Orthorhombic Sc2InAl3N6 from first principles

Sc2InAl3N6 was derived from Sc2InGa3N6 (Amm2; itself made from ScN by substitution) by replacing Ga by Al.

We optimised the atoms and lattice with plane-wave PBE in VASP, keeping the symmetry. We then ran LDA (GPAW) on the result. For comparison we relaxed it with the machine-learned potential PET-MAD-S 1.6.

Computing times, on virtual CPUs of a shared server
Method | k-points | One run
PBE (VASP) | 8×8×8 | not given
LDA (GPAW) | 8×8×8 | 23 min on 2 CPUs
PET-MAD-S 1.6 | n/a | under 1 s on 1 CPU
One run is the wall time to compute the 12-atom cell from scratch, at fixed geometry with those k-points, plus any analysis of its bands, orbitals and charges, which differs between methods.

In LDA, the valence edge lies off the points of symmetry and was only roughly located, which at times puts the hole mass 10% or more off.

The crystal is orthorhombic (Amm2). Its primitive cell in extended XYZ format, in Å:
12
Lattice="4.398 0 0 0 2.2014 6.4632 0 -2.2014 6.4632" pbc="T T T"
N 2.199 0 4.192
N 0 0 10.646
N 2.199 0 8.714
N 0 0 6.65
N 0 0 2.116
N 2.199 0 12.848
Sc 0 0 0.013
Sc 2.199 0 6.521
Al 2.199 0 2.192
Al 2.199 0 10.701
Al 0 0 8.645
In 0 0 4.319

Sc has 6 N at 2.10 to 2.33 Å; Al has 6 N at 1.99 to 2.27 Å; In has 6 N at 2.20 to 2.33 Å.

At 0 K, PET-MAD-S 1.6 finds no imaginary vibration in a supercell of 24 atoms.

Property | Method and value
Band gap (eV) | PBE gives 0.64, LDA gives 0.52
Formation energy (eV/atom) | PBE gives −1.028, PET-MAD-S 1.6 gives −1.316
Volume per atom (Å³) | PBE gives 10.43, PET-MAD-S 1.6 gives 10.11
Bulk modulus (GPa) | PET-MAD-S 1.6 gives 215
Harmonic-mean hole mass (m_e) | PBE gives 0.58, LDA gives 0.59

In PBE the gap is indirect; the valence edge is mainly N p; the conduction edge is mainly Sc d.